Mn2B2Sn (Cmmm)

Mn2B2Sn was modelled from Mn2B2Si (Cmmm) by replacing Si by Sn.

Structure relaxed by PBEsol in the program GPAW. Also run on that structure: r2SCAN (VASP) and mBEEF (VASP). Relaxed separately: the machine-learned potential PET-OMat-S.

Computing times, on virtual CPUs of a shared AMD EPYC server
Method | k-points | One run
PBEsol (GPAW) | 13×13×13 | 5.7 min on 8 CPUs
r2SCAN (VASP) | 13×13×13 | not given
mBEEF (VASP) | 13×13×13 | not given
RPA@PBEsol (VASP) | n/a | not given
PET-OMat-S | n/a | under 1 s on 1 CPU
PBEsol+DMFT (w2dynamics) | 14×14×14 | not given
One run is the wall time to compute the 5-atom cell from scratch, at fixed geometry with those k-points, plus any analysis of its bands, orbitals and charges, which differs between methods. The RPA's time for a cell covers about twenty starts of its program, on the primitive cell and several k-meshes, which count as one run. DMFT's k-points and times are for primitive cells, which can have fewer atoms, and one run covers its bands and all the iterations of its loop.

A machine-learned potential finds that this structure, once disturbed, distorts and gains at least 103 meV per atom. The formation energy's elemental references include antiferromagnetic fcc Mn. mBEEF is a meta-GGA that was fitted to molecules, solids and adsorption together. The density of states is a broadened average over interpolated bands, and can be 20% or more from the value at the Fermi level itself. The spins were started parallel, and another order may lie lower.

Method | Formation energy (eV/atom) | Spin moment per atom (μB) | Volume per atom (Å³) | Density of states at E_F (states/eV per atom)
PBEsol | −0.111 | 0.15 | 10.29 | 0.72
PET-OMat-S | −0.102 | n/a | 10.94 | n/a
r2SCAN | n/a | 0.81 | n/a | 0.73
mBEEF | n/a | 0.84 | n/a | 0.72

It has no band gap in PBEsol, and the states at the Fermi level are mainly Mn d. Dynamical mean-field theory (PBEsol+DMFT in w2dynamics; U = 6 eV and J = 0.76 eV on Mn d) describes the paramagnet at 600 K. Such results depend on U and J. The paramagnet is a Fermi liquid. It has a mass enhancement of 1.8 and no large unscreened d moment.

At 0 K, PET-OMat-S finds it unstable against strain. The RPA's numerical error is about 5 meV per atom in a crystal with a clear gap and 15 in one without (40 in a magnetic metal), or at times three times that, so it doesn't resolve smaller differences. Its formation energies count from magnetic elements whose own energies can be 0.1 to 0.2 eV per atom off. In RPA@PBEsol (VASP), at the PBEsol geometry and so with some strain energy, this crystal's formation energy from the elements is −0.041 eV/atom.

The crystal is orthorhombic (Cmmm). Its primitive cell in POSCAR format:
Mn2B2Sn
1.0
1.4544 -6.2057 0
1.4544 6.2057 0
0 0 2.8501
B Sn Mn
2 1 2
Direct
0.7127 0.2873 0.5
0.2873 0.7127 0.5
0.5 0.5 0.5
0.8427 0.1573 0
0.1573 0.8427 0